Computed properties of BaPbRu2O6 (Imm2)

This crystal was built from BaSrRu2O6 (Imm2; itself made from SrRuO3 by substitution) by replacing Sr by Pb.

How was it computed?
Structure relaxed by PBE in our DFT code. Also run on that structure: LAK (VASP). Relaxed separately: the machine-learned potential SevenNet-0.

Computing times, on virtual CPUs of a shared Intel Xeon (Granite Rapids) server
Method | k-points | One run
PBE (our DFT code) | 7×7×7 | 3.5 min on 1 CPU
LAK (VASP) | 7×7×7 | not given
HSEsol (our DFT code) | 4×4×4 | 8.4 min on 2 CPUs
SevenNet-0 | n/a | under 1 s on 1 CPU
One run is the wall time to compute the 10-atom cell from scratch, at fixed geometry with those k-points, plus any analysis of its bands, orbitals and charges, which differs between methods.

The density of states is a broadened average over interpolated bands, and can be 20% or more from the value at the Fermi level itself. The spins were started parallel, and another order may lie lower.

Where are the atoms?
The crystal is orthorhombic (Imm2). Its primitive cell in extended XYZ format, in Å:
10
Lattice="2.8386 3.9951 -2.8549 -2.8386 -3.9951 -2.8549 -2.8386 3.9951 2.8549" pbc="T T T"
O 1.47 2.224 -1.481
O 0 0 -2.526
O -1.47 5.766 -1.481
O -1.47 2.224 -1.481
O -2.839 0 -0.218
O 1.47 5.766 -1.481
Pb 0 0 -5.632
Ru -2.839 1.997 0.008
Ru 0 1.998 -2.847
Ba -2.839 0 -2.846

What does the calculation predict?
Property | PBE | SevenNet-0 | LAK
Formation energy (eV/atom) | −1.335 | −1.364 | n/a
Spin moment per atom (μB) | 0.38 | n/a | 0.40
Volume per atom (Å³) | 12.95 | 13.14 | n/a
Bulk modulus (GPa) | n/a | 133 | n/a
Density of states at E_F (states/eV per atom) | 0.41 | n/a | 0.29

It has no band gap in PBE, and the states at the Fermi level are mainly Ru d and O p.

What is known of its stability?
At 0 K, SevenNet-0 finds no imaginary vibration in a supercell of 80 atoms.